Relaxed structures: BiInSe3

In a sheet of BiInSe3, every Bi atom was replaced by Sc or Ga. Each began in the structure of BiInSe3, and the atoms and the in-plane lattice relaxed within its symmetry.

A sheet of ScInSe3, relaxed in LDA:
10
Lattice="3.8165 0 0 0 6.6887 0 0 0 19.4002" pbc="T T F"
Se 0 2.265 6.535
Se 1.908 5.336 6.567
In 1.908 0.968 7.724
Sc 0 4.394 8.053
Se 0 0 9.7
Se 1.908 3.344 9.7
Sc 0 2.295 11.347
In 1.908 5.721 11.676
Se 1.908 1.353 12.833
Se 0 4.423 12.865

A sheet of GaInSe3, unstable to distortion according to a learned potential, relaxed in LDA:
10
Lattice="3.7614 0 0 0 6.5891 0 0 0 19.2522" pbc="T T F"
Se 0 2.306 6.484
Se 1.881 5.378 6.598
In 1.881 1.102 7.823
Ga 0 4.359 7.831
Se 0 0 9.626
Se 1.881 3.295 9.626
Ga 0 2.231 11.421
In 1.881 5.487 11.429
Se 1.881 1.212 12.654
Se 0 4.283 12.768
